Computed properties of LaPtPdIn (R3m)

The starting structure is a calculated one from the Alexandria database (agm005211954).

How was it computed?
We optimised the atoms and lattice with plane-wave r2SCAN in our DFT code, keeping the symmetry. For comparison we relaxed it with PBEsol (our DFT code).

Computing times, on virtual CPUs of a shared AMD EPYC server
Method | k-points | One run
r2SCAN (our DFT code) | 9×9×9 | 58 s on 1 CPU
PBEsol (our DFT code) | 9×9×9 | 36 s on 1 CPU
mBEEF (VASP) | 9×9×9 | not given
LAK (VASP) | 9×9×9 | not given
HSE06 (our DFT code) | 7×7×7 | 69 s on 4 CPUs
One run is the wall time to compute the 4-atom cell from scratch, at fixed geometry with those k-points, plus any analysis of its bands, orbitals and charges, which differs between methods.

The plasma energy is the unscreened one, from the bands' slopes on the Fermi surface, which was sampled on a fine grid of its own, and not on the k-mesh. It is not the plasmon's energy, which is shifted by transitions between bands. Among metals that have been measured, Drude fits to optical data mostly come within 10% of such values for simple and noble metals. They are up to about 40% lower for transition metals and their compounds, and lower still for strongly correlated ones. The mean over directions is a root mean square, and can be far from the value in any one direction: here the values in the basal plane and along c differ by a factor of up to 1.6. Spin-orbit coupling can matter with Pt: in tests on metals with 5d elements, it lowered the plasma energy by 5% typically and 17% at most. The product ρλ of resistivity and mean free path follows from the Fermi surface alone, which was sampled on a fine grid of its own, and not on the k-mesh. It assumes one mean free path λ for all electrons, and gives neither ρ nor λ by itself. The smaller it is, the less resistivity a thin film's or wire's surfaces add. As a guide to real films it is rough: among metals that have been measured, fits to resistivity against thickness match it for some, and are larger for most, at times tenfold. The mean over directions is a harmonic one, and can be far from the value in any one direction: here the values in the basal plane and along c differ by a factor of up to 2.1. Spin-orbit coupling can matter with Pt: in tests on W and Pt, it raised ρλ by 10 to 25%.

Where are the atoms?
The crystal is trigonal (R3m). Its primitive cell in extended XYZ format, in Å:
4
Lattice="2.3218 1.3405 4.7836 -2.3218 1.3405 4.7836 0 -2.6809 4.7836" pbc="T T T"
Pd 0 0 11.312
In 0 0 7.212
La 0 0 14.348
Pt 0 0 3.062

What is known of its stability?
At 0 K, PBEsol finds an imaginary vibration in a supercell of 256 atoms, which may only come from too few k-points.

What does the calculation predict?
Property | r2SCAN | PBEsol
Formation energy (eV/atom) | −0.938 | −0.821
Volume per atom (Å³) | 22.33 | 21.59
Drude plasma energy (mean over directions), in eV | 5.13 | 5.03
Resistivity times mean free path, ρλ (mean over directions), in 10⁻¹⁶ Ω m² | 13.0 | 13.0

It has no band gap in r2SCAN. It has none in HSE06 either.